GaPSe4 (P-42c)

The starting structure is a calculated one, made by putting other elements into a structure from the Materials Project or the Crystallography Open Database and relaxing it with the learned potential PET-OMat.

The geometry is from HSE06+D3 (VASP, 450 eV cutoff) under symmetry constraints. Values from r2SCAN+D3(BJ) (our DFT code) and the machine-learned potential PET-OMat-S+D3(BJ) follow a separate relaxation.

Computing times, on virtual CPUs of a shared AMD EPYC server
Method | k-points | One run
HSE06+D3 (VASP) | 3×3×2 | not given
r2SCAN+D3(BJ) (our DFT code) | 4×4×3 | 62 s on 1 CPU
GLLB-SC (GPAW) | 4×4×3 | not given
HLE17 (VASP) | 4×4×3 | not given
HSEsol+SOC (our DFT code) | 2×2×2 | 3.6 min on 4 CPUs
PET-OMat-S+D3(BJ) | n/a | under 1 s on 1 CPU
One run is the wall time to compute the 12-atom cell from scratch, at fixed geometry with those k-points, plus any analysis of its bands, orbitals and charges, which differs between methods. Semilocal runs correct the energies, forces and stresses of HSE06+D3 (VASP) for a coarse k-mesh, and a single run's time leaves them out.

The formation energy's elemental references include orthorhombic P. HSE06+D3 (VASP): In tests on layered crystals, this functional mostly had a layer's own lattice within 1%, but put the layers 2 to 3% too far apart. The HSE06+D3 k-mesh is coarse, which can put its gap about 0.05 eV off.

The crystal is tetragonal (P-42c). Its primitive cell in POSCAR format:
GaPSe4
1.0
6.0914 0 0
0 6.0914 0
0 0 9.3048
P Ga Se
2 2 8
Direct
0.5 0 0.25
0 0.5 0.75
0 0 0.25
0 0 0.75
0.2002 0.2736 0.6168
0.2736 0.7998 0.3832
0.7998 0.7264 0.6168
0.7264 0.2002 0.3832
0.2002 0.7264 0.8832
0.2736 0.2002 0.1168
0.7998 0.2736 0.8832
0.7264 0.7998 0.1168

At 0 K, HSE06+D3 finds no imaginary vibration at the zone centre.

Band gap (eV): HSE06+D3 gives 2.53, r2SCAN+D3(BJ) gives 1.71
Formation energy (eV/atom): r2SCAN+D3(BJ) gives −0.337, PET-OMat-S+D3(BJ) gives −0.245
Volume per atom (Å³): HSE06+D3 gives 28.77, r2SCAN+D3(BJ) gives 27.57, PET-OMat-S+D3(BJ) gives 27.01
Bulk modulus (GPa): PET-OMat-S+D3(BJ) gives 20

In HSE06+D3 the gap is indirect; the conduction edge is mainly Se p and P s.